Relaxed structures: Hf2Fe3Pt

In Hf2Fe3Pt, one Fe atom in 18 was replaced by Ni, Ru or Au. All runs used one cell of 36 atoms, in which the atoms and the lattice relaxed.

Hf2Fe3Pt (P63/mmc), spin-polarized, relaxed in PBEsol (doubtful):
{"group": "P6_3/mmc", "cell": {"a": 4.873, "c": 8.329}, "sites": [["Fe", "6h", 0.1736, 0.3473, 0.75], ["Hf", "4f", "1/3", "2/3", 0.0705], ["Pt", "2a", 0, 0, 0]]}

Ni substituting for Fe in Hf2Fe3Pt (P63/mmc), 1 in 18, spin-polarized, relaxed in PBEsol (doubtful):
{"group": "Amm2", "cell": {"a": 8.322, "b": 14.61, "c": 8.451}, "sites": [["Fe", "2b", 0.5, 0, 0.5059], ["Fe", "4d", 0, 0.0799, 0.9148], ["Fe", "4d", 0, 0.0869, 0.4222], ["Fe", "4d", 0, 0.1672, 0.6599], ["Fe", "4d", 0, 0.2464, 0.4203], ["Fe", "4e", 0.5, 0.0798, 0.7465], ["Fe", "4e", 0.5, 0.087, 0.2474], ["Fe", "4e", 0.5, 0.1665, 0.0072], ["Fe", "4e", 0.5, 0.2465, 0.2464], ["Hf", "4c", 0.1796, 0, 0.6679], ["Hf", "4c", 0.3214, 0, 0.9998], ["Hf", "8f", 0.1794, 0.1659, 0.1666], ["Hf", "8f", 0.3205, 0.1671, 0.5005], ["Ni", "2a", 0, 0, 0.1605], ["Pt", "4c", 0.2489, 0, 0.3345], ["Pt", "8f", 0.2501, 0.1671, 0.8328]]}

Ru substituting for Fe in Hf2Fe3Pt (P63/mmc), 1 in 18, spin-polarized, relaxed in PBEsol (doubtful):
{"group": "Amm2", "cell": {"a": 8.351, "b": 14.615, "c": 8.488}, "sites": [["Fe", "2b", 0.5, 0, 0.5106], ["Fe", "4d", 0, 0.0811, 0.911], ["Fe", "4d", 0, 0.0876, 0.424], ["Fe", "4d", 0, 0.1689, 0.6593], ["Fe", "4d", 0, 0.2467, 0.4196], ["Fe", "4e", 0.5, 0.0803, 0.7473], ["Fe", "4e", 0.5, 0.0867, 0.2473], ["Fe", "4e", 0.5, 0.1668, 0.0068], ["Fe", "4e", 0.5, 0.2459, 0.2465], ["Hf", "4c", 0.1797, 0, 0.669], ["Hf", "4c", 0.3234, 0, 0.9996], ["Hf", "8f", 0.1807, 0.1661, 0.1655], ["Hf", "8f", 0.3205, 0.1667, 0.5001], ["Pt", "4c", 0.2524, 0, 0.3393], ["Pt", "8f", 0.2506, 0.1677, 0.8326], ["Ru", "2a", 0, 0, 0.1576]]}

Au substituting for Fe in Hf2Fe3Pt (P63/mmc), 1 in 18, spin-polarized, relaxed in PBEsol (doubtful):
{"group": "Amm2", "cell": {"a": 8.36, "b": 14.667, "c": 8.513}, "sites": [["Au", "2a", 0, 0, 0.1556], ["Fe", "2b", 0.5, 0, 0.5108], ["Fe", "4d", 0, 0.082, 0.8993], ["Fe", "4d", 0, 0.0884, 0.4268], ["Fe", "4d", 0, 0.1683, 0.6592], ["Fe", "4d", 0, 0.2468, 0.4194], ["Fe", "4e", 0.5, 0.0798, 0.7491], ["Fe", "4e", 0.5, 0.0867, 0.2477], ["Fe", "4e", 0.5, 0.1665, 0.007], ["Fe", "4e", 0.5, 0.2457, 0.2459], ["Hf", "4c", 0.1803, 0, 0.6698], ["Hf", "4c", 0.3236, 0, 0.0007], ["Hf", "8f", 0.1825, 0.1689, 0.1662], ["Hf", "8f", 0.3212, 0.1666, 0.5003], ["Pt", "4c", 0.2541, 0, 0.344], ["Pt", "8f", 0.2513, 0.1679, 0.8325]]}
